Crystal record: Hf2Co4AgAu (I4/mmm)

Hf2Co4AgAu was modelled from HfRh2Cu (P4/mmm) by replacing Rh by Co, then replacing Cu by Au, then replacing 50% of the Au by Ag in an ordered pattern.

Method
r2SCAN: meta-GGA DFT (our DFT code), gave the structure
PBEsol: plane-wave DFT (our DFT code), relaxed for itself
LDA+SOC: plane-wave DFT (VASP), at the r2SCAN geometry

Computing times, on virtual CPUs of a shared AMD EPYC server
Method | k-points | One run
r2SCAN (our DFT code) | 8×8×8 | 2.3 min on 1 CPU
PBEsol (our DFT code) | 8×8×8 | 1.7 min on 1 CPU
LDA+SOC (VASP) | 8×8×8 | not given
rSCAN (VASP) | 8×8×8 | not given
MS-B86bl (VASP) | 8×8×8 | not given
RPA@PBEsol (VASP) | n/a | not given
PBEsol+DMFT (w2dynamics) | 10×10×10 | not given
One run is the wall time to compute the 8-atom cell from scratch, at fixed geometry with those k-points, plus any analysis of its bands, orbitals and charges, which differs between methods. The RPA's time for a cell covers about twenty starts of its program, on the primitive cell and several k-meshes, which count as one run. DMFT's k-points and times are for primitive cells, which can have fewer atoms, and one run covers its bands and all the iterations of its loop.

r2SCAN tends to overstate a metal's moments. The density of states is a broadened average over interpolated bands, and can be 20% or more from the value at the Fermi level itself. The spins were started parallel, and another order may lie lower.

Properties
Formation energy (eV/atom): r2SCAN gives −0.076, PBEsol gives −0.204
Spin moment per atom (μB): r2SCAN gives 0.23, PBEsol gives 0.20, LDA+SOC gives 0.20
Volume per atom (Å³): r2SCAN gives 14.14, PBEsol gives 13.80
Bulk modulus (GPa): PBEsol gives 198
Density of states within 0.4 eV of E_F (states/eV per atom): r2SCAN gives 0.43, PBEsol gives 0.75, LDA+SOC gives 0.91
Shear modulus (GPa): PBEsol gives 102

It has no band gap in r2SCAN, and the states at the Fermi level are mainly Co d. The hybrid HSE06 in our DFT code has no result, as it relaxes the crystal to another structure. The hybrid HSE06 in the program VASP has no result, as it failed a test of convergence. Dynamical mean-field theory (PBEsol+DMFT in w2dynamics; U = 7.3 eV and J = 0.88 eV on Co d) describes the paramagnet at 600 K. Such results depend on U and J. The paramagnet is a Fermi liquid. It has a mass enhancement of 1.7 and no large unscreened d moment.

Stability
At 0 K, r2SCAN finds no imaginary vibration at the zone centre. The RPA's numerical error is about 5 meV per atom in a crystal with a clear gap and 15 in one without (40 in a magnetic metal), or at times three times that, so it doesn't resolve smaller differences. Its formation energies count from magnetic elements whose own energies can be 0.1 to 0.2 eV per atom off. In RPA@PBEsol (VASP), at the r2SCAN geometry and so with some strain energy, this crystal's formation energy from the elements is −0.133 eV/atom.

Structure
{"space_group": "I4/mmm (No. 139)", "abc_angstrom": [5.628, 5.628, 7.144], "angles": [90, 90, 90], "sites": [["Ag", "2a", 0, 0, 0], ["Au", "2b", 0, 0, 0.5], ["Co", "8f", 0.25, 0.25, 0.25], ["Hf", "4c", 0, 0.5, 0]]}